Relaxed structures: Ga5Al3Se8

In Ga5Al3Se8, one Al atom in 9 (site 3 of 3) was replaced by Ge or Sn. All runs used one cell of 48 atoms, in which the atoms and the lattice relaxed.

Ga5Al3Se8 (P3m1), relaxed in PBE+D3(BJ) (GPAW):
{"group": "P3m1", "cell": {"a": 3.762, "c": 32.12}, "sites": [["Al", "1a", 0, 0, 0.9624], ["Al", "1b", "1/3", "2/3", 0.7894], ["Al", "1c", "2/3", "1/3", 0.2901], ["Ga", "1a", 0, 0, 0.0401], ["Ga", "1a", 0, 0, 0.4631], ["Ga", "1a", 0, 0, 0.5394], ["Ga", "1b", "1/3", "2/3", 0.7116], ["Ga", "1c", "2/3", "1/3", 0.2123], ["Se", "1a", 0, 0, 0.175], ["Se", "1a", 0, 0, 0.326], ["Se", "1a", 0, 0, 0.6743], ["Se", "1a", 0, 0, 0.8253], ["Se", "1b", "1/3", "2/3", 0.0774], ["Se", "1b", "1/3", "2/3", 0.9263], ["Se", "1c", "2/3", "1/3", 0.4259], ["Se", "1c", "2/3", "1/3", 0.5765]]}

Ge substituting for Al (site 3 of 3) in Ga5Al3Se8 (P3m1), 1 in 9, spin-polarized, relaxed in PBE+D3(BJ) (GPAW):
{"group": "P31m", "cell": {"a": 6.537, "c": 32.013}, "sites": [["Al", "2b", "1/3", "2/3", 0.9622], ["Al", "3c", 0, 0.3325, 0.7898], ["Al", "3c", 0, 0.6662, 0.29], ["Ga", "1a", 0, 0, 0.0424], ["Ga", "1a", 0, 0, 0.4631], ["Ga", "1a", 0, 0, 0.5397], ["Ga", "2b", "1/3", "2/3", 0.0399], ["Ga", "2b", "1/3", "2/3", 0.4631], ["Ga", "2b", "1/3", "2/3", 0.5396], ["Ga", "3c", 0, 0.3326, 0.7118], ["Ga", "3c", 0, 0.6663, 0.212], ["Ge", "1a", 0, 0, 0.9605], ["Se", "1a", 0, 0, 0.1749], ["Se", "1a", 0, 0, 0.3256], ["Se", "1a", 0, 0, 0.6742], ["Se", "1a", 0, 0, 0.826], ["Se", "2b", "1/3", "2/3", 0.1746], ["Se", "2b", "1/3", "2/3", 0.3259], ["Se", "2b", "1/3", "2/3", 0.6746], ["Se", "2b", "1/3", "2/3", 0.8254], ["Se", "3c", 0, 0.3366, 0.078], ["Se", "3c", 0, 0.3512, 0.9251], ["Se", "3c", 0, 0.6666, 0.5767], ["Se", "3c", 0, 0.6667, 0.4259]]}

Sn substituting for Al (site 3 of 3) in Ga5Al3Se8 (P3m1), 1 in 9, relaxed in PBE+D3(BJ) (GPAW):
{"group": "P31m", "cell": {"a": 6.535, "c": 32.076}, "sites": [["Al", "2b", "1/3", "2/3", 0.9599], ["Al", "3c", 0, 0.3326, 0.7888], ["Al", "3c", 0, 0.6671, 0.2906], ["Ga", "1a", 0, 0, 0.0531], ["Ga", "1a", 0, 0, 0.4629], ["Ga", "1a", 0, 0, 0.5394], ["Ga", "2b", "1/3", "2/3", 0.038], ["Ga", "2b", "1/3", "2/3", 0.4629], ["Ga", "2b", "1/3", "2/3", 0.5394], ["Ga", "3c", 0, 0.3329, 0.711], ["Ga", "3c", 0, 0.6669, 0.2127], ["Se", "1a", 0, 0, 0.1751], ["Se", "1a", 0, 0, 0.3264], ["Se", "1a", 0, 0, 0.6735], ["Se", "1a", 0, 0, 0.8249], ["Se", "2b", "1/3", "2/3", 0.1754], ["Se", "2b", "1/3", "2/3", 0.3261], ["Se", "2b", "1/3", "2/3", 0.6737], ["Se", "2b", "1/3", "2/3", 0.8245], ["Se", "3c", 0, 0.3465, 0.9228], ["Se", "3c", 0, 0.3515, 0.0792], ["Se", "3c", 0, 0.6667, 0.4258], ["Se", "3c", 0, 0.6667, 0.5763], ["Sn", "1a", 0, 0, 0.9683]]}
